Relaxed structures: GeH

One point defect at a time was put into a sheet of GeH: H vacancy; Ge vacancy. The perfect cell has 36 atoms. Its lattice was held, and the atoms relaxed.

A sheet of GeH, relaxed in PBEsol (GPAW):
36
Lattice="12.0435 0 0 -6.0217 10.43 0 0 0 16.8294" pbc="T T F"
H 0 2.318 6.485
H 4.014 2.318 6.485
H 8.029 2.318 6.485
H -2.007 5.794 6.485
H 2.007 5.794 6.485
H 6.022 5.794 6.485
H -4.015 9.271 6.485
H 0 9.271 6.485
H 4.015 9.271 6.485
Ge 0 2.318 8.046
Ge 4.014 2.318 8.046
Ge 8.029 2.318 8.046
Ge -2.007 5.794 8.046
Ge 2.007 5.794 8.046
Ge 6.022 5.794 8.046
Ge -4.015 9.271 8.046
Ge 0 9.271 8.046
Ge 4.015 9.271 8.046
Ge 2.007 1.159 8.783
Ge 6.022 1.159 8.783
Ge 10.036 1.159 8.783
Ge 0 4.636 8.783
Ge 4.015 4.636 8.783
Ge 8.029 4.636 8.783
Ge -2.007 8.112 8.783
Ge 2.007 8.112 8.783
Ge 6.022 8.112 8.783
H 2.007 1.159 10.344
H 6.022 1.159 10.344
H 10.036 1.159 10.344
H 0 4.636 10.344
H 4.015 4.636 10.344
H 8.029 4.636 10.344
H -2.007 8.112 10.344
H 2.007 8.112 10.344
H 6.022 8.112 10.344

A neutral H vacancy in a sheet of GeH, 36-atom cell, relaxed in PBEsol (GPAW):
35
Lattice="12.0435 0 0 -6.0217 10.43 0 0 0 16.8294" pbc="T T F"
H 8.029 2.303 6.399
H -1.994 5.802 6.399
H 2.007 5.797 6.447
H 6.009 5.802 6.399
H 0.002 9.27 6.447
H 4.012 9.27 6.447
H 0.235 2.182 6.584
H 3.779 2.182 6.584
H -4.015 9.543 6.584
Ge 8.029 2.305 7.96
Ge -1.996 5.801 7.96
Ge 2.007 5.782 8.008
Ge 6.01 5.801 7.96
Ge -0.01 9.277 8.008
Ge 4.025 9.277 8.008
Ge 0.194 2.206 8.153
Ge 3.82 2.206 8.153
Ge -4.015 9.495 8.153
Ge 5.989 1.182 8.748
Ge 10.069 1.182 8.748
Ge -0.004 4.595 8.748
Ge 4.018 4.595 8.748
Ge 8.029 4.636 8.693
Ge -2.044 8.129 8.748
Ge 6.058 8.129 8.748
Ge 2.007 8.112 8.758
Ge 2.007 1.159 9.592
H 6.096 1.144 10.306
H 9.962 1.144 10.306
H 8.029 4.636 10.254
H -0.024 4.707 10.306
H 4.039 4.707 10.306
H -1.957 8.055 10.306
H 2.007 8.112 10.318
H 5.972 8.055 10.306

A neutral Ge vacancy in a sheet of GeH, 36-atom cell, relaxed in PBEsol (GPAW):
35
Lattice="12.0435 0 0 -6.0217 10.43 0 0 0 16.8294" pbc="T T F"
H -4.028 8.644 6.135
H -1.931 5.536 6.541
H 5.919 5.536 6.541
H 0.015 9.428 6.508
H 3.973 9.428 6.508
H 8.016 2.268 6.738
H 0.53 2.465 6.747
H 3.458 2.465 6.747
H 1.994 6.036 6.716
Ge -4.028 8.962 7.659
H 1.994 0.095 7.819
Ge -1.97 5.664 8.095
Ge 5.958 5.664 8.095
Ge -0.086 9.4 8.064
Ge 4.074 9.4 8.064
Ge 8.016 2.271 8.306
Ge 0.559 2.419 8.321
Ge 3.429 2.419 8.321
Ge 1.994 6.079 8.278
Ge -2.017 8.039 8.661
Ge 6.005 8.039 8.661
Ge 5.691 1.249 8.898
Ge 10.341 1.249 8.898
Ge 8.016 4.624 8.906
Ge 1.994 8.431 8.905
Ge 0.1 4.735 8.994
Ge 3.888 4.735 8.994
H -2.183 8.127 10.21
H 6.171 8.127 10.21
H 5.704 1.111 10.459
H 10.327 1.111 10.459
H 8.016 4.768 10.459
H 1.994 8.533 10.462
H 0.004 4.813 10.55
H 3.984 4.813 10.55
